Relaxed structures: Bi2OS2

In Bi2OS2, one S atom in 12 (4-fold site) was replaced by Si, Te or I. All runs used one cell of 30 atoms, in which the atoms and the lattice relaxed.

Bi2OS2 (Cmme), relaxed in r2SCAN+D3(BJ) (our DFT code):
{"group": "Cmme", "cell": {"a": 5.572, "b": 5.587, "c": 13.91}, "sites": [["Bi", "4g", 0, 0.25, 0.0899], ["Bi", "4g", 0, 0.25, 0.633], ["O", "4a", 0.25, 0, 0], ["S", "4g", 0, 0.25, 0.3934], ["S", "4g", 0, 0.25, 0.8128]]}

Bi2OS2 (Cmme), relaxed in r2SCAN+D4 (our DFT code):
{"group": "Cmme", "cell": {"a": 5.577, "b": 5.592, "c": 13.949}, "sites": [["Bi", "4g", 0, 0.25, 0.0896], ["Bi", "4g", 0, 0.25, 0.6335], ["O", "4a", 0.25, 0, 0], ["S", "4g", 0, 0.25, 0.3934], ["S", "4g", 0, 0.25, 0.8129]]}

Bi2OS2 (Cmme), relaxed in LDA (CP2K):
{"group": "Cmme", "cell": {"a": 5.547, "b": 5.563, "c": 13.69}, "sites": [["Bi", "4g", 0, 0.25, 0.0926], ["Bi", "4g", 0, 0.25, 0.6304], ["O", "4a", 0.25, 0, 0], ["S", "4g", 0, 0.25, 0.3964], ["S", "4g", 0, 0.25, 0.8134]]}

Si substituting for S (4-fold site) in Bi2OS2 (Cmme), 1 in 12, spin-polarized, relaxed in r2SCAN+D3(BJ) (our DFT code):
30
Lattice="3.944 3.944 0 -7.9035 3.9596 0 0 0 13.9104" pbc="T T T"
Bi 1.975 3.94 1.246
Bi -5.929 3.957 1.248
Bi -1.986 3.958 1.246
S -3.965 1.993 2.594
S 0.01 1.962 2.594
S -3.957 5.929 2.597
Bi -3.951 1.979 5.101
Bi -0.003 1.975 5.101
Bi -3.957 5.929 5.125
S 1.97 3.946 5.474
S -1.98 3.952 5.474
Si -5.929 3.957 5.569
S -3.955 1.983 8.43
S 0.001 1.971 8.43
S -3.957 5.929 8.463
Bi -1.976 3.948 8.799
Bi -5.929 3.957 8.788
Bi 1.965 3.951 8.799
S 1.968 3.948 11.299
S -5.929 3.957 11.311
S -1.978 3.95 11.299
Bi -0.005 1.977 12.661
Bi -3.957 5.929 12.655
Bi -0.005 5.921 12.661
O -1.977 1.977 13.907
O 1.973 1.977 13.903
O -0.005 3.949 13.907
O 3.939 3.943 13.903
O -3.95 3.955 13.903
O -1.983 5.922 13.903

Si substituting for S (4-fold site) in Bi2OS2 (Cmme), 1 in 12, spin-polarized, relaxed in rVV10 (our DFT code):
30
Lattice="4.009 4.009 0 -8.0371 4.0281 0 0 0 14.1791" pbc="T T T"
Bi -6.029 4.025 1.276
Bi -2.02 4.024 1.27
Bi 2.007 4.007 1.27
S -4.032 2.027 2.645
S 0.01 1.995 2.645
S -4.025 6.029 2.654
Bi -0.008 2.013 5.198
Bi -4.025 6.029 5.228
Bi -0.005 6.018 5.198
S -2.012 4.016 5.629
S 1.999 4.014 5.629
Si -6.029 4.025 5.734
S -4.025 2.02 8.547
S 0.003 2.002 8.547
S -4.025 6.029 8.581
Bi -6.029 4.025 8.979
Bi -2.009 4.013 8.96
Bi 1.996 4.017 8.96
S -6.029 4.025 11.541
S -2.014 4.018 11.507
S 2.001 4.013 11.507
Bi -0.006 2.011 12.9
Bi -4.025 6.029 12.896
Bi -0.007 6.02 12.9
O -2.011 2.011 14.172
O 2.004 2.008 14.17
O -4.018 4.022 14.17
O -0.006 4.015 14.172
O 4.005 4.009 14.17
O -2.017 6.022 14.17

Si substituting for S (4-fold site) in Bi2OS2 (Cmme), 1 in 12, spin-polarized, relaxed in r2SCAN+D4 (our DFT code):
30
Lattice="3.9491 3.9491 0 -7.9133 3.9643 0 0 0 13.956" pbc="T T T"
Bi 1.978 3.945 1.245
Bi -5.936 3.962 1.249
Bi -1.989 3.963 1.245
S -3.968 1.993 2.6
S 0.008 1.966 2.6
S -3.962 5.936 2.604
Bi -3.956 1.982 5.11
Bi -0.003 1.977 5.11
Bi -3.962 5.936 5.135
S -1.981 3.955 5.484
S 1.971 3.953 5.484
Si -5.936 3.962 5.587
S -3.96 1.985 8.46
S 0.001 1.974 8.46
S -3.962 5.936 8.494
Bi -5.936 3.962 8.825
Bi -1.978 3.953 8.833
Bi 1.968 3.955 8.833
S -5.936 3.962 11.349
S -1.983 3.957 11.337
S 1.973 3.951 11.337
Bi -0.005 1.979 12.708
Bi -3.962 5.936 12.704
Bi -0.005 5.929 12.708
O 1.975 1.979 13.949
O 3.944 3.948 13.949
O -3.954 3.96 13.949
O -1.985 5.929 13.949
O -1.98 1.98 13.954
O -0.005 3.954 13.954

Te substituting for S (4-fold site) in Bi2OS2 (Cmme), 1 in 12, relaxed in r2SCAN+D3(BJ) (our DFT code) (doubtful: the cell, or its vacuum, may be too small for this result):
30
Lattice="3.9755 3.9755 0 -7.9342 3.9587 0 0 0 14.1805" pbc="T T T"
Bi -5.949 3.961 1.198
Bi -1.976 3.963 1.213
Bi 1.987 3.976 1.213
S -3.961 5.949 2.495
S -3.973 1.985 2.624
S 0.009 1.979 2.624
Bi -3.961 5.949 4.982
Bi -0.084 2.072 5.123
Bi 0.095 5.868 5.123
S 2.033 3.93 5.536
S -2.022 4.01 5.536
Te -5.949 3.961 5.891
S -0.001 1.989 8.672
S -3.961 5.949 8.718
S 0.012 5.951 8.672
Bi -1.981 3.969 9.024
Bi 1.993 3.971 9.024
Bi -5.949 3.961 9.171
S -1.987 3.975 11.532
S 1.999 3.965 11.532
S -5.949 3.961 11.674
Bi 0.001 1.986 12.906
Bi -3.961 5.949 12.907
Bi 0.01 5.953 12.906
O -0.012 0.01 14.159
O -1.982 1.982 14.157
O 1.978 1.999 14.159
O -3.953 3.954 14.159
O 0.006 3.97 14.157
O -1.966 5.94 14.159

Te substituting for S (4-fold site) in Bi2OS2 (Cmme), 1 in 12, relaxed in rVV10 (our DFT code) (doubtful: the cell, or its vacuum, may be too small for this result):
30
Lattice="4.0388 4.0388 0 -8.0604 4.0215 0 0 0 14.4313" pbc="T T T"
Bi -6.044 4.024 1.228
Bi -2.007 4.026 1.242
Bi 2.018 4.04 1.242
S -4.024 6.044 2.55
S -4.033 2.014 2.678
S 0.006 2.014 2.678
Bi -4.024 6.044 5.081
Bi -0.086 2.105 5.226
Bi 0.098 5.961 5.226
S 2.065 3.993 5.699
S -2.053 4.073 5.699
Te -6.044 4.024 6.03
S -0.002 2.022 8.761
S -4.024 6.044 8.818
S 0.014 6.044 8.761
Bi -2.012 4.031 9.167
Bi 2.023 4.035 9.167
Bi -6.044 4.024 9.337
S -2.018 4.037 11.725
S 2.029 4.029 11.725
S -6.044 4.024 11.878
Bi 0 2.02 13.128
Bi -4.024 6.044 13.132
Bi 0.012 6.046 13.128
O -0.011 0.01 14.411
O -2.014 2.014 14.407
O 2.01 2.031 14.411
O -4.016 4.018 14.411
O 0.006 4.033 14.407
O -1.998 6.035 14.411

Te substituting for S (4-fold site) in Bi2OS2 (Cmme), 1 in 12, relaxed in r2SCAN+D4 (our DFT code) (doubtful: the cell, or its vacuum, may be too small for this result):
30
Lattice="3.979 3.979 0 -7.9412 3.9622 0 0 0 14.2324" pbc="T T T"
Bi -5.954 3.965 1.196
Bi -1.978 3.967 1.211
Bi 1.989 3.979 1.211
S -3.965 5.954 2.502
S -3.978 1.988 2.63
S 0.01 1.98 2.63
Bi -3.965 5.954 4.993
Bi -0.084 2.073 5.131
Bi 0.095 5.874 5.131
S 2.034 3.934 5.549
S -2.023 4.012 5.549
Te -5.954 3.965 5.919
S -0.001 1.991 8.711
S 0.012 5.956 8.711
S -3.965 5.954 8.762
Bi -1.983 3.972 9.069
Bi 1.994 3.974 9.069
Bi -5.954 3.965 9.211
S -1.989 3.978 11.578
S 2 3.968 11.578
S -5.954 3.965 11.716
Bi 0.001 1.988 12.958
Bi -3.965 5.954 12.957
Bi 0.01 5.959 12.958
O -0.012 0.01 14.21
O -1.984 1.984 14.208
O 1.98 2.001 14.21
O -3.956 3.958 14.21
O 0.006 3.973 14.208
O -1.968 5.946 14.21

Te substituting for S (4-fold site) in Bi2OS2 (Cmme), 1 in 12, relaxed in HSE06+D3(BJ) (our DFT code) (doubtful: the cell, or its vacuum, may be too small for this result):
30
Lattice="3.9391 3.9391 0 -7.8605 3.9214 0 0 0 13.8572" pbc="T T T"
Bi -5.894 3.924 1.199
Bi -1.955 3.925 1.213
Bi 1.967 3.942 1.213
S -3.924 5.894 2.446
S -3.935 1.965 2.58
S 0.007 1.962 2.58
Bi -3.924 5.894 4.903
Bi -0.086 2.056 5.054
Bi 0.098 5.811 5.054
S 2.019 3.889 5.417
S -2.008 3.977 5.417
Te -5.894 3.924 5.73
S 0.001 1.969 8.463
S -3.924 5.894 8.484
S 0.011 5.898 8.463
Bi -1.965 3.934 8.769
Bi 1.977 3.932 8.769
Bi -5.894 3.924 8.936
S -1.971 3.94 11.253
S 1.983 3.926 11.253
S -5.894 3.924 11.409
Bi 0.001 1.969 12.592
Bi -3.924 5.894 12.6
Bi 0.011 5.898 12.592
O -0.012 0.011 13.842
O -1.964 1.964 13.837
O 1.958 1.982 13.842
O -3.915 3.916 13.842
O 0.006 3.933 13.837
O -1.947 5.885 13.842

I substituting for S (4-fold site) in Bi2OS2 (Cmme), 1 in 12, relaxed in r2SCAN+D3(BJ) (our DFT code) (doubtful: the cell, or its vacuum, may be too small for this result):
30
Lattice="4.022 4.022 0 -7.9749 3.9529 0 0 0 14.06" pbc="T T T"
Bi -5.975 3.964 1.161
Bi -1.956 3.967 1.218
Bi 2.003 4.03 1.218
S -3.964 5.975 2.495
S -0.01 2.021 2.618
S 0.056 5.977 2.618
Bi -3.964 5.975 4.945
Bi -0.174 2.185 5.124
Bi 0.22 5.813 5.124
S -2.028 4.039 5.428
S 2.074 3.959 5.428
I -5.975 3.964 5.732
S -3.991 1.98 8.618
S 0.015 1.996 8.618
S -3.964 5.975 8.634
Bi -1.978 3.989 8.931
Bi 2.024 4.009 8.931
Bi -5.975 3.964 9.105
S -1.985 3.996 11.447
S 2.031 4.002 11.447
S -5.975 3.964 11.578
Bi 0.007 2.004 12.794
Bi -3.964 5.975 12.808
Bi 0.039 5.994 12.794
O -0.003 0.01 14.047
O -1.988 1.988 14.042
O 2.001 2.014 14.047
O -3.973 3.966 14.047
O 0.023 3.999 14.042
O -1.955 5.984 14.047

I substituting for S (4-fold site) in Bi2OS2 (Cmme), 1 in 12, relaxed in rVV10 (our DFT code) (doubtful: the cell, or its vacuum, may be too small for this result):
30
Lattice="4.0872 4.0872 0 -8.109 4.0218 0 0 0 14.2773" pbc="T T T"
Bi -6.076 4.033 1.192
Bi -1.992 4.036 1.246
Bi 2.036 4.095 1.246
S -4.033 6.076 2.542
S -0.012 2.056 2.671
S 0.056 6.075 2.671
Bi -4.033 6.076 5.035
Bi -0.177 2.22 5.225
Bi 0.22 5.91 5.225
S 2.107 4.023 5.573
S -2.064 4.107 5.573
I -6.076 4.033 5.832
S -4.058 2.014 8.696
S 0.014 2.03 8.696
S -4.033 6.076 8.717
Bi -2.012 4.055 9.047
Bi 2.055 4.075 9.047
Bi -6.076 4.033 9.236
S -2.019 4.062 11.612
S 2.062 4.068 11.612
S -6.076 4.033 11.748
Bi 0.004 2.04 12.985
Bi -4.033 6.076 13.001
Bi 0.04 6.091 12.985
O -0.004 0.009 14.265
O -2.022 2.022 14.258
O 2.035 2.047 14.265
O -4.04 4.035 14.265
O 0.022 4.065 14.258
O -1.991 6.084 14.265

I substituting for S (4-fold site) in Bi2OS2 (Cmme), 1 in 12, relaxed in r2SCAN+D4 (our DFT code) (doubtful: the cell, or its vacuum, may be too small for this result):
30
Lattice="4.0254 4.0254 0 -7.982 3.9566 0 0 0 14.117" pbc="T T T"
Bi -5.981 3.968 1.157
Bi -1.958 3.971 1.215
Bi 2.004 4.034 1.215
S -3.968 5.981 2.502
S -0.011 2.024 2.625
S 0.057 5.981 2.625
Bi -3.968 5.981 4.953
Bi -0.175 2.188 5.131
Bi 0.221 5.817 5.131
S -2.029 4.042 5.443
S 2.075 3.963 5.443
I -5.981 3.968 5.77
S -3.994 1.982 8.661
S 0.015 1.998 8.661
S -3.968 5.981 8.682
Bi -1.979 3.992 8.979
Bi 2.025 4.013 8.979
Bi -5.981 3.968 9.152
S -1.987 4 11.496
S 2.033 4.005 11.496
S -5.981 3.968 11.628
Bi 0.007 2.005 12.849
Bi 0.038 6 12.849
Bi -3.968 5.981 12.862
O -0.003 0.01 14.102
O -1.99 1.99 14.098
O 2.003 2.016 14.102
O -3.977 3.97 14.102
O 0.023 4.002 14.098
O -1.957 5.989 14.102

I substituting for S (4-fold site) in Bi2OS2 (Cmme), 1 in 12, relaxed in HSE06+D3(BJ) (our DFT code) (doubtful: the cell, or its vacuum, may be too small for this result):
30
Lattice="3.9835 3.9835 0 -7.9033 3.9198 0 0 0 13.7229" pbc="T T T"
Bi -5.922 3.93 1.174
Bi -1.942 3.934 1.225
Bi 1.984 3.991 1.225
S -3.93 5.922 2.45
S -0.007 1.999 2.565
S 0.05 5.925 2.565
Bi -3.93 5.922 4.886
Bi -0.17 2.161 5.052
Bi 0.212 5.763 5.052
S 2.056 3.919 5.307
S -2.014 4.005 5.307
I -5.922 3.93 5.518
S -3.957 1.965 8.397
S 0.016 1.976 8.397
S -3.93 5.922 8.389
Bi -1.963 3.954 8.672
Bi 2.005 3.97 8.672
Bi -5.922 3.93 8.843
S -1.97 3.962 11.156
S 2.012 3.963 11.156
S -5.922 3.93 11.284
Bi 0.005 1.987 12.476
Bi -3.93 5.922 12.492
Bi 0.038 5.938 12.476
O -0.002 0.009 13.715
O -1.971 1.971 13.709
O 1.982 1.994 13.715
O -3.939 3.932 13.715
O 0.021 3.962 13.709
O -1.94 5.931 13.715

I substituting for S (4-fold site) in Bi2OS2 (Cmme), 1 in 12, relaxed in LDA (CP2K) (doubtful: the cell, or its vacuum, may be too small for this result):
30
Lattice="4.0103 4.0103 0 -7.9496 3.9393 0 0 0 13.7493" pbc="T T T"
Bi -5.956 3.951 1.197
Bi -1.954 3.959 1.247
Bi 2.002 4.014 1.247
S -3.951 5.956 2.449
S -0.015 2.02 2.558
S 0.062 5.953 2.558
Bi -3.951 5.956 4.914
Bi -0.167 2.172 5.072
Bi 0.214 5.802 5.072
S 2.069 3.947 5.382
S -2.021 4.026 5.382
I -5.956 3.951 5.506
S -3.978 1.973 8.358
S 0.015 1.99 8.358
S -3.951 5.956 8.359
Bi -1.972 3.977 8.681
Bi 2.019 3.997 8.681
Bi -5.956 3.951 8.847
S -1.978 3.983 11.2
S 2.025 3.99 11.2
S -5.956 3.951 11.314
Bi 0.003 2.002 12.48
Bi -3.951 5.956 12.493
Bi 0.044 5.972 12.48
O -0.002 0.008 13.744
O -1.981 1.981 13.739
O 1.997 2.007 13.744
O -3.961 3.955 13.744
O 0.024 3.987 13.739
O -1.95 5.966 13.744
